Relaxed structures: SnO2

A uniaxial stress strained SnO2 along [110]. Positive strain is tensile. The atoms and the rest of the lattice relaxed, so that the only stress is the imposed one.

SnO2 (I41/amd), relaxed in PBE (CP2K):
{"group": "I4_1/amd", "origin": 2, "cell": {"a": 4.079, "c": 10.561}, "sites": [["O", "8e", 0, 0.25, 0.0753], ["Sn", "4a", 0, 0.25, 0.875]]}

SnO2 (I41/amd), -1% uniaxial strain along [110], relaxed in PBEsol (VASP):
{"group": "Fddd", "origin": 2, "cell": {"a": 5.621, "b": 5.707, "c": 10.293}, "sites": [["O", "16g", 0.125, 0.125, 0.3276], ["Sn", "8a", 0.125, 0.125, 0.125]]}

SnO2 (I41/amd), -1% uniaxial strain along [110], relaxed in PBE (CP2K):
{"group": "Fddd", "origin": 2, "cell": {"a": 5.711, "b": 5.797, "c": 10.589}, "sites": [["O", "16g", 0.125, 0.125, 0.3251], ["Sn", "8a", 0.125, 0.125, 0.125]]}

SnO2 (I41/amd), -2% uniaxial strain along [110], relaxed in PBEsol (VASP):
{"group": "Fddd", "origin": 2, "cell": {"a": 5.564, "b": 5.738, "c": 10.322}, "sites": [["O", "16g", 0.125, 0.125, 0.3273], ["Sn", "8a", 0.125, 0.125, 0.125]]}

SnO2 (I41/amd), -2% uniaxial strain along [110], relaxed in PBE (CP2K):
{"group": "Fddd", "origin": 2, "cell": {"a": 5.653, "b": 5.826, "c": 10.618}, "sites": [["O", "16g", 0.125, 0.125, 0.3248], ["Sn", "8a", 0.125, 0.125, 0.125]]}

SnO2 (I41/amd), -3% uniaxial strain along [110], relaxed in PBEsol (VASP):
{"group": "Fddd", "origin": 2, "cell": {"a": 5.507, "b": 5.768, "c": 10.353}, "sites": [["O", "16g", 0.125, 0.125, 0.3269], ["Sn", "8a", 0.125, 0.125, 0.125]]}

SnO2 (I41/amd), -3% uniaxial strain along [110], relaxed in PBE (CP2K):
{"group": "Fddd", "origin": 2, "cell": {"a": 5.595, "b": 5.855, "c": 10.649}, "sites": [["O", "16g", 0.125, 0.125, 0.3245], ["Sn", "8a", 0.125, 0.125, 0.125]]}

SnO2 (I41/amd), -3% uniaxial strain along [110], other dimensions held, relaxed in PBEsol (VASP):
{"group": "Fddd", "origin": 2, "cell": {"a": 5.507, "b": 5.678, "c": 10.264}, "sites": [["O", "16g", 0.125, 0.125, 0.3279], ["Sn", "8a", 0.125, 0.125, 0.125]]}

SnO2 (I41/amd), -3% uniaxial strain along [110], other dimensions held, relaxed in PBE (CP2K):
{"group": "Fddd", "origin": 2, "cell": {"a": 5.595, "b": 5.768, "c": 10.562}, "sites": [["O", "16g", 0.125, 0.125, 0.3253], ["Sn", "8a", 0.125, 0.125, 0.125]]}
